Relaxed structures: BaMoO4

In BaMoO4, one O atom in 16 was replaced by Si or Ge. All runs used one cell of 24 atoms, in which the atoms and the lattice relaxed.

Si substituting for O in BaMoO4 (I41/a), 1 in 16, relaxed in HSE06:
24
Lattice="-2.6476 2.5166 6.6663 2.9018 -3.2805 7.1238 5.3865 5.6374 -0.2422" pbc="T T T"
O 1.408 1.887 0.56
O 4.121 5.934 2.226
Ba 0.24 2.577 3.029
Ba 5.352 2.909 3.202
O 2.246 1.034 4.668
Si 2.749 4.452 4.774
O 1.071 4.075 5.242
O 6.103 4.017 5.641
O 5.006 0.903 6.017
O -0.414 1.07 6.289
Mo 5.47 5.197 6.795
Ba 2.683 2.197 7.069
O 1.234 5.726 7.366
O 4.221 4.438 7.771
O 1.469 -0.054 8.064
O 4.094 1.61 9.131
O 1.498 3.058 9.334
O -0.853 1.534 9.464
Mo 5.379 2.523 9.974
Mo 0.382 2.265 10.435
O 4.775 4.095 10.661
O 1.247 1.064 11.449
Ba 5.407 4.713 13.099
Mo 2.891 1.932 13.402

Si substituting for O in BaMoO4 (I41/a), 1 in 16, relaxed in PBEsol:
24
Lattice="-2.6586 2.5876 6.5404 2.7702 -3.2499 6.886 5.2175 5.6229 -0.2484" pbc="T T T"
O 1.339 1.936 0.629
O 4.023 5.969 2.112
Ba 0.176 2.612 3.046
Ba 5.11 2.845 3.094
O 2.046 1.063 4.453
Si 2.694 4.544 4.715
O 1.039 4.116 5.197
O 5.91 4.045 5.394
O 4.741 0.985 5.713
O -0.454 1.156 6.112
Mo 5.189 5.192 6.559
Ba 2.44 2.199 6.831
O 1.127 5.88 7.161
O 3.987 4.383 7.591
O 1.359 -0.045 7.855
O 3.835 1.672 8.904
O 1.347 3.087 9.073
O -0.94 1.505 9.195
Mo 5.147 2.625 9.659
Mo 0.233 2.314 10.199
O 4.605 4.217 10.371
O 1.155 1.162 11.276
Ba 5.124 4.813 12.847
Mo 2.617 2.053 12.984

Si substituting for O in BaMoO4 (I41/a), 1 in 16, relaxed in r2SCAN:
24
Lattice="-2.6562 2.5911 6.5864 2.8443 -3.2379 6.9592 5.3321 5.6605 -0.2136" pbc="T T T"
O 1.379 1.951 0.624
O 4.116 5.968 2.154
Ba 0.191 2.591 3.088
Ba 5.254 2.882 3.168
O 2.121 1.054 4.535
Si 2.739 4.532 4.742
O 1.08 4.151 5.231
O 6.057 4.1 5.511
O 4.895 1.003 5.806
O -0.404 1.169 6.161
Mo 5.373 5.265 6.674
Ba 2.56 2.234 6.925
O 1.186 5.881 7.26
O 4.134 4.477 7.666
O 1.422 -0.021 7.943
O 3.971 1.729 9.007
O 1.408 3.129 9.164
O -0.897 1.547 9.273
Mo 5.308 2.645 9.774
Mo 0.295 2.333 10.276
O 4.782 4.247 10.485
O 1.211 1.182 11.343
Ba 5.315 4.868 12.995
Mo 2.766 2.088 13.14

Ge substituting for O in BaMoO4 (I41/a), 1 in 16, relaxed in HSE06:
24
Lattice="-2.6621 2.5461 6.6345 2.9545 -3.2766 7.0941 5.4263 5.6456 -0.2097" pbc="T T T"
O 1.447 1.943 0.638
O 3.964 3.293 0.83
O 4.108 6.06 2.188
Ba 0.232 2.637 3.085
Ba 5.416 2.813 3.214
O 2.293 1.033 4.59
Ge 2.914 4.51 4.815
O 1.01 4.088 5.327
O 6.155 4.019 5.65
O 5.131 0.873 6.016
O -0.403 1.052 6.238
Mo 0.075 5.271 6.379
Mo 5.541 5.208 6.804
Ba 2.775 2.149 7.011
O 4.306 4.432 7.788
O 1.507 -0.03 8.023
O 4.164 1.656 9.137
O 1.476 3.029 9.186
O -0.962 1.582 9.344
Mo 5.451 2.59 9.949
Mo 0.331 2.267 10.286
O 4.836 4.13 10.672
O 1.148 1.038 11.276
Ba 5.519 4.808 13.112

Ge substituting for O in BaMoO4 (I41/a), 1 in 16, relaxed in PBEsol:
24
Lattice="-2.6719 2.5996 6.5134 2.8257 -3.2229 6.8618 5.2898 5.6215 -0.2144" pbc="T T T"
O 1.352 1.995 0.64
O 3.848 3.327 0.752
O 4.043 6.057 2.069
Ba 0.182 2.643 3.083
Ba 5.204 2.742 3.146
O 2.115 1.065 4.406
Ge 2.866 4.564 4.728
O 0.99 4.096 5.245
O 5.994 4.054 5.445
O 4.916 0.979 5.683
O -0.437 1.144 6.072
Mo 5.304 5.213 6.61
Ba 2.557 2.175 6.787
O 4.098 4.386 7.625
O 1.396 0.01 7.865
O 3.912 1.738 8.922
O 1.321 3.064 8.932
O -1.047 1.532 9.109
Mo 5.248 2.694 9.631
Mo 0.2 2.305 10.068
O 4.725 4.265 10.388
O 1.097 1.161 11.136
Ba 5.285 4.877 12.857
Mo 2.772 2.111 13.028

Ge substituting for O in BaMoO4 (I41/a), 1 in 16, relaxed in r2SCAN:
24
Lattice="-2.6707 2.6197 6.5528 2.8984 -3.2074 6.9175 5.3952 5.6637 -0.171" pbc="T T T"
O 1.411 2.027 0.666
O 3.931 3.361 0.83
O 4.116 6.084 2.12
Ba 0.184 2.642 3.141
Ba 5.339 2.767 3.215
O 2.185 1.065 4.459
Ge 2.924 4.564 4.769
O 1.032 4.151 5.312
O 6.132 4.115 5.541
O 5.073 0.994 5.779
O -0.389 1.164 6.099
Mo 5.469 5.291 6.7
Ba 2.68 2.194 6.865
O 4.238 4.485 7.692
O 1.452 0.032 7.92
O 4.038 1.812 9.028
O 1.366 3.119 8.982
O -1.037 1.608 9.15
Mo 5.396 2.734 9.747
Mo 0.238 2.344 10.105
O 4.885 4.308 10.506
O 1.119 1.179 11.147
Ba 5.478 4.977 13.003
Mo 2.94 2.177 13.199
